Relaxed structures: CaMgGe

One point defect at a time was put into CaMgGe: Mg vacancy; Ge interstitial. The perfect cell has 48 atoms. Its lattice was held, and the atoms relaxed.

CaMgGe (P4/nmm), relaxed in r2SCAN+rVV10:
{"group": "P4/nmm", "origin": 2, "cell": {"a": 4.392, "c": 7.271}, "sites": [["Ca", "2c", 0.25, 0.25, 0.3462], ["Ge", "2c", 0.25, 0.25, 0.7665], ["Mg", "2a", 0.25, 0.75, 0]]}

A neutral Mg vacancy in CaMgGe (P4/nmm), 48-atom cell, relaxed in r2SCAN:
{"group": "I-42m", "cell": {"a": 12.461, "c": 14.588}, "sites": [["Ca", "8i", 0.1177, 0.1177, 0.1675], ["Ca", "8i", 0.1274, 0.1274, 0.6732], ["Ca", "16j", 0.1254, 0.3738, 0.3263], ["Ge", "8i", 0.1238, 0.1238, 0.3828], ["Ge", "8i", 0.1292, 0.1292, 0.8803], ["Ge", "16j", 0.1244, 0.374, 0.1157], ["Mg", "2b", 0, 0, 0.5], ["Mg", "4c", 0, 0.5, 0], ["Mg", "8f", 0, 0.2435, 0], ["Mg", "8g", 0, 0.25, 0.5], ["Mg", "8i", 0.2496, 0.2496, 0.9997]]}

A neutral Mg vacancy in CaMgGe (P4/nmm), 48-atom cell, relaxed in PBEsol:
{"group": "I-42m", "cell": {"a": 12.367, "c": 14.554}, "sites": [["Ca", "8i", 0.1181, 0.1181, 0.1683], ["Ca", "8i", 0.1272, 0.1272, 0.6732], ["Ca", "16j", 0.1255, 0.3741, 0.3264], ["Ge", "8i", 0.1239, 0.1239, 0.3814], ["Ge", "8i", 0.1287, 0.1287, 0.8789], ["Ge", "16j", 0.1244, 0.3738, 0.1171], ["Mg", "2b", 0, 0, 0.5], ["Mg", "4c", 0, 0.5, 0], ["Mg", "8f", 0, 0.2426, 0], ["Mg", "8g", 0, 0.2499, 0.5], ["Mg", "8i", 0.2497, 0.2497, 0.9995]]}

A neutral Ge interstitial in CaMgGe (P4/nmm), 48-atom cell, relaxed in r2SCAN (doubtful: the result may have an error that comes from the set-up or the analysis):
{"group": "Fmm2", "cell": {"a": 17.623, "b": 17.623, "c": 14.588}, "sites": [["Ca", "8c", 0, 0.1235, 0.5821], ["Ca", "8c", 0, 0.1559, 0.0683], ["Ca", "8d", 0.115, 0, 0.9315], ["Ca", "8d", 0.1262, 0, 0.4267], ["Ca", "16e", 0.1293, 0.2472, 0.4245], ["Ca", "16e", 0.2499, 0.1251, 0.5808], ["Ge", "4a", 0, 0, 0.0755], ["Ge", "8c", 0, 0.1257, 0.3709], ["Ge", "8c", 0, 0.1272, 0.8643], ["Ge", "8d", 0.127, 0, 0.6374], ["Ge", "8d", 0.1333, 0, 0.1435], ["Ge", "16e", 0.127, 0.2477, 0.6368], ["Ge", "16e", 0.2493, 0.1258, 0.8714], ["Mg", "4a", 0, 0, 0.2601], ["Mg", "4a", 0, 0, 0.7523], ["Mg", "8b", 0.25, 0.25, 0.2526], ["Mg", "8c", 0, 0.249, 0.7544], ["Mg", "8d", 0.2462, 0, 0.7621], ["Mg", "16e", 0.1249, 0.126, 0.2529], ["Mg", "16e", 0.1253, 0.1249, 0.7541]]}

A neutral Ge interstitial in CaMgGe (P4/nmm), 48-atom cell, relaxed in PBEsol (doubtful: the result may have an error that comes from the set-up or the analysis):
{"group": "Fmm2", "cell": {"a": 17.489, "b": 17.489, "c": 14.554}, "sites": [["Ca", "8c", 0, 0.1235, 0.5819], ["Ca", "8c", 0, 0.1562, 0.0699], ["Ca", "8d", 0.1176, 0, 0.9302], ["Ca", "8d", 0.126, 0, 0.4268], ["Ca", "16e", 0.1288, 0.2473, 0.4249], ["Ca", "16e", 0.2496, 0.1254, 0.5808], ["Ge", "4a", 0, 0, 0.0715], ["Ge", "8c", 0, 0.1257, 0.3718], ["Ge", "8c", 0, 0.1267, 0.8679], ["Ge", "8d", 0.127, 0, 0.6363], ["Ge", "8d", 0.1336, 0, 0.14], ["Ge", "16e", 0.1271, 0.2472, 0.6358], ["Ge", "16e", 0.2497, 0.1256, 0.8728], ["Mg", "4a", 0, 0, 0.2582], ["Mg", "4a", 0, 0, 0.7533], ["Mg", "8b", 0.25, 0.25, 0.2532], ["Mg", "8c", 0, 0.2484, 0.7548], ["Mg", "8d", 0.2467, 0, 0.7612], ["Mg", "16e", 0.1247, 0.126, 0.2526], ["Mg", "16e", 0.1252, 0.1247, 0.7546]]}

A neutral Ge interstitial in CaMgGe (P4/nmm), 48-atom cell, relaxed in r2SCAN+rVV10 (doubtful: the result may have an error that comes from the set-up or the analysis):
{"group": "Fmm2", "cell": {"a": 17.566, "b": 17.566, "c": 14.542}, "sites": [["Ca", "8c", 0, 0.1234, 0.582], ["Ca", "8c", 0, 0.1559, 0.0683], ["Ca", "8d", 0.1157, 0, 0.9313], ["Ca", "8d", 0.1262, 0, 0.4269], ["Ca", "16e", 0.1291, 0.2473, 0.4247], ["Ca", "16e", 0.2498, 0.1251, 0.5807], ["Ge", "4a", 0, 0, 0.075], ["Ge", "8c", 0, 0.1257, 0.3711], ["Ge", "8c", 0, 0.1271, 0.8648], ["Ge", "8d", 0.127, 0, 0.6373], ["Ge", "8d", 0.1334, 0, 0.1429], ["Ge", "16e", 0.127, 0.2477, 0.6367], ["Ge", "16e", 0.2493, 0.1258, 0.8716], ["Mg", "4a", 0, 0, 0.2599], ["Mg", "4a", 0, 0, 0.7525], ["Mg", "8b", 0.25, 0.25, 0.2527], ["Mg", "8c", 0, 0.249, 0.7544], ["Mg", "8d", 0.2464, 0, 0.7618], ["Mg", "16e", 0.1248, 0.126, 0.2529], ["Mg", "16e", 0.1253, 0.1249, 0.7542]]}
